Tetragonal Eu2Mn9Ru5 from first principles

The starting structure is that of Sm2Ru5Ga9 (I4/mmm), with Sm replaced by Eu, and Ga replaced by Mn.

Method
VASP relaxed the atoms and the lattice in PBE+U, with PBE PAW potentials (Mn_pv, Ru_pv, Eu), a 520 eV cutoff, Gaussian smearing of 0.1 eV, U = 6 eV on Eu f and 5×5×5 k-points along the computed cell's own vectors. The spins are collinear and spin–orbit coupling is left out, so no moment has an orbital part. An atom's moment is the part within a sphere round it, so the atoms' moments needn't add up to the cell's. In a test, such moments on V to Ni lay typically 0.2 to 0.4 μB from measured ordered moments. In a test, a search of spin orders like the one below ended with antiparallel spins for three in four known antiferromagnets, and with parallel ones for seven in eight ferromagnets.

Computing times, on virtual CPUs of a shared Intel Xeon server
Method | k-points | Work | Runs | Total CPU time
PBE+U (VASP) | 5×5×5 | 1 cell of 16 atoms, relaxed | 11 | 19 h
A total includes any relaxation, mostly from another method's geometry, and further runs for band edges, spin states, other properties or references, whose cells and meshes can differ.

A machine-learned potential finds that the relaxed structure, once disturbed, distorts and gains about 105 meV per atom or more. The relaxed crystal lies within 0.1 Å of the higher symmetry I4/mmm. In a test of crystals so near a higher symmetry, about one in twenty had stopped over 1 meV per atom short of its minimum. The PBE+U formation energy is against the pure elements, each relaxed by the same method, and has no fitted corrections. In a test on known compounds, such values lay typically 0.05 eV per atom from measured enthalpies, and over 0.18 in one case of ten.

Structure
The crystal is tetragonal, I-42m (No. 121), with a = 6.192 Å, c = 13.479 Å. These and the sites are of the conventional cell, and the computed one has 16 atoms.

Element | Site | Position | Spin moment in PBE+U (μB)
Mn | 8i | 0.3037, 0.3037, 0.3439 | −3.10
Mn | 8i | 0.2058, 0.2058, 0.1595 | 2.99
Mn | 2b | 0, 0, 1/2 | −3.82
Ru | 4e | 0, 0, 0.3075 | −0.08
Ru | 4d | 0, 1/2, 1/4 | −0.19
Ru | 2a | 0, 0, 0 | −0.28
Eu | 4c | 0, 1/2, 0 | 6.67

Results
Property | Method and value
Net spin moment of the 16-atom cell | PBE+U gives 8.95 μB
Formation energy | PBE+U gives 0.326 eV/atom
Volume | PBE+U gives 16.15 Å³ per atom

In PBE+U the state given has antiparallel spins that don't cancel, and no gap or one of under 0.1 eV. Its spins started with sizes of 4 μB on Mn and 7 μB on Eu. The crystal was first relaxed from a start with the spin of Eu opposed to those of the 3d metals, and two other patterns of signs were then tried at that geometry. The lower lay 73 meV per atom of Eu or Mn below the first state, so it was relaxed in its turn and is the one given. The first had antiparallel spins that don't cancel, with a net moment of 17.36 μB for this cell. An order that wasn't tried may lie lower. The relaxation kept the symmetry of the atoms and their starting spins. Any distortions of under 0.02 Å were then averaged out. The crystal started in the space group I4/mmm and ended in I-42m. That change may belong to this one state at 0 K, and need not be seen in a sample.

As the formation energy is positive, the crystal is unstable against its elements in this method.